Crystal record: LiAlS2 (P-3m1)

The starting structure is a calculated one from the Alexandria database (agm002218614).

VASP relaxed the cell in r2SCAN, with PBE PAW potentials (Li_sv, Al, S), a 520 eV cutoff, Gaussian smearing of 0.02 eV. That geometry also served for the hybrid HSE06 (VASP).

Computing times, on virtual CPUs of a shared Intel Xeon server
Method | k-points | One run
r2SCAN (VASP) | 9×9×5 | not given
r2SCAN+D3(BJ) (GPAW) | 9×9×5 | 50 s on 2 CPUs
TASK (VASP) | 9×9×5 | not given
DD-r2SCANH (VASP) | 5×5×3 | not given
HSE06 (VASP) | 5×5×3 | not given
RPA@r2SCAN (VASP) | n/a | not given
One run is the wall time to compute the 4-atom cell from scratch, at fixed geometry with those k-points, plus any analysis of its bands, orbitals and charges, which differs between methods. One run of DD-r2SCANH (VASP) leaves out the run for its permittivity. Semilocal runs correct the energies, forces and stresses of HSE06 (VASP) for a coarse k-mesh, and a single run's time leaves them out. The RPA's time for a cell covers about twenty starts of its program, on the primitive cell and several k-meshes, which count as one run.

The formation energy's elemental references include the S8 molecule. A mobility here is the drift mobility that phonons alone allow, with no impurities, defects or alloy disorder; a Hall mobility can be 0.6 to 2 times that. It is from the Boltzmann equation at the r2SCAN geometry, with bands fitted to a separate HSE06 run and spin–orbit coupling added. The phonons and couplings are PBEsol's, as the program for them takes no meta-GGA. The phonons are adjusted to match the speeds of sound and zone-centre vibrations of r2SCAN (VASP), and PBEsol's permittivity is lowered by a rule tuned to measured ones. In tests with r2SCAN the mobility was 0.7 to 1.2 times the highest measured one for the purest crystals (Si, Ge, GaAs and InP). Across 33 crystals this ratio was typically 1.3, as it was with PBEsol, and between 0.8 and 5 in four cases out of five. A change of under about 10% can be numerical. The HSE06 k-mesh is coarse, which can put its gap about 0.05 eV off.

The crystal is trigonal, P-3m1 (No. 164), with a = 3.478 Å, c = 6.028 Å. Its sites are Li 1a (0, 0, 0); Al 1b (0, 0, 1/2); S 2d (1/3, 2/3, 0.276).

Property | Method and value
Band gap (eV) | r2SCAN gives 3.28, HSE06 gives 3.71
Formation energy (eV/atom) | r2SCAN gives −1.426
Volume per atom (Å³) | r2SCAN gives 15.79
Electron mobility at 300 K (mean over directions), in cm²/(V s) | r2SCAN gives 71.6

In r2SCAN the gap is indirect; the valence edge is mainly S p; the conduction edge is mainly Al s and S p.

At 0 K, r2SCAN finds no imaginary vibration at the zone centre. The RPA's numerical error is about 5 meV per atom in a crystal with a clear gap and 15 in one without, or at times three times that, so it doesn't resolve smaller differences. In RPA@r2SCAN (VASP), at the r2SCAN geometry, this crystal's formation energy from the elements is −1.566 eV/atom.